Cubic NbNiCuAl from first principles

This crystal was modelled from NbCoCuAl (F-43m) by replacing Co by Ni.

We optimised the atoms and lattice with plane-wave r2SCAN in VASP, keeping the symmetry. For comparison we relaxed it with the machine-learned potential PET-OMAD-S.

Computing times, on virtual CPUs of a shared Intel Xeon server
Method | k-points | One run
r2SCAN (VASP) | 11×11×11 | 3.2 min on 1 CPU
r2SCAN-L (VASP) | 11×11×11 | 87 s on 1 CPU
TPSS (VASP) | 11×11×11 | 6.2 min on 1 CPU
HSE06 (VASP) | 10×10×10 | 8.1 min on 16 CPUs
PET-OMAD-S | n/a | under 1 s on 1 CPU
One run is the wall time to compute the 4-atom cell from scratch, at fixed geometry with those k-points, plus any analysis of its bands, orbitals and charges, which differs between methods. HSE06 (VASP) takes its exact exchange from every second k-point along each axis.

The properties listed below are for a state with no moment on Ni. The thermal expansion is from quasi-harmonic theory to first order, for the perfect crystal. Against 74 measured crystals, r2SCAN's mean coefficient was typically 10% off, and one time in ten 30% or more. PBEsol's was no worse, at 9% and 21%. The phonons were computed in supercells, with k-meshes of their own and a smearing of 0.3 eV. The learned potential's expansion is only a rough guide: typically 10% off PBEsol's, and at times a third or more. A metal's electrons add a small part, which the learned potential leaves out. The heat capacity is that of harmonic phonons and any free electrons at the static lattice, with the work of expansion. Against 65 measured crystals, the heat capacity in r2SCAN or PBEsol was typically 1.5% off, and one time in ten 5% or more.

{"space_group": "F-43m (No. 216)", "abc_angstrom": [6.002, 6.002, 6.002], "angles": [90, 90, 90], "sites": [["Al", "4b", 0, 0, 0.5], ["Ni", "4c", 0.25, 0.25, 0.25], ["Cu", "4d", 0.25, 0.25, 0.75], ["Nb", "4a", 0, 0, 0]]}

Method | Formation energy (eV/atom) | Volume per atom (Å³) | Mean linear thermal expansion coefficient at 300 K (10⁻⁶/K) | Heat capacity at constant pressure at 300 K (J/(K·mol of atoms))
r2SCAN | −0.303 | 13.51 | 9.98 | 23.9
PET-OMAD-S | n/a | 13.39 | 12.99 | 23.9

It has no band gap in r2SCAN, and the states at the Fermi level are mainly Nb d and Ni d. It has none in HSE06 either.

At 0 K, r2SCAN finds no imaginary vibration at the zone centre.